Crystal record: Al5GaSi6P6 (Cm)

Al5GaSi6P6 was modelled from AlSiP (R3m) by replacing 16.7% of the Al by Ga in an ordered pattern.

How was it computed?
Our DFT code relaxed the cell in HSE06, with our DFT code's soft PAW datasets, plane waves to 420 eV, Gaussian smearing of 0.02 eV. A copy was also relaxed with r2SCAN (our DFT code) and the machine-learned potential PET-OMat-S.

Computing times, on virtual CPUs of a shared AMD EPYC server
Method | k-points | One run
HSE06 (our DFT code) | 4×4×2 | 97 s on 2 CPUs
r2SCAN (our DFT code) | 4×4×2 | 61 s on 1 CPU
r2SCAN+D4 (our DFT code) | 4×4×2 | 36 s on 1 CPU
DD-RSH-CAM (VASP) | 2×2×1 | not given
PET-OMat-S | n/a | under 1 s on 1 CPU
One run is the wall time to compute the 18-atom cell from scratch, at fixed geometry with those k-points, plus any analysis of its bands, orbitals and charges, which differs between methods. One run of DD-RSH-CAM (VASP) leaves out the run for its permittivity.

The formation energy's elemental references include orthorhombic P.

Where are the atoms?
The crystal is monoclinic (Cm). Its primitive cell in extended XYZ format, in Å:
18
Lattice="0 6.6736 0.0005 5.7795 3.3368 0.001 -1.9277 -1.113 -9.5412" pbc="T T T"
Ga 3.852 2.224 -9.499
Al 1.927 3.337 -0.01
Al 3.853 6.674 -0.009
Al 0.001 4.451 -3.181
Al 1.924 1.111 -3.181
Al 3.856 4.449 -3.181
Si 0.002 0.001 -6.285
Si 1.921 3.338 -6.283
Si 3.851 6.668 -6.282
Si 1.925 5.56 -7.067
Si 3.851 2.223 -7.054
Si -0.002 2.224 -7.067
P -0.001 0 -4.004
P 1.928 3.336 -4
P 3.853 6.675 -4
P 0 4.456 -0.827
P 1.921 1.109 -0.827
P 3.859 4.446 -0.827

What is known of its stability?
At 0 K, PBEsol in our DFT code finds no imaginary vibration at the zone centre.

What does the calculation predict?
Property | HSE06 | r2SCAN | PET-OMat-S
Band gap (eV) | 1.75 | 1.38 | n/a
Formation energy (eV/atom) | −0.416 | −0.421 | −0.357
Volume per atom (Å³) | 20.44 | 20.47 | 20.79
Bulk modulus (GPa) | n/a | n/a | 82

In HSE06 the gap is indirect.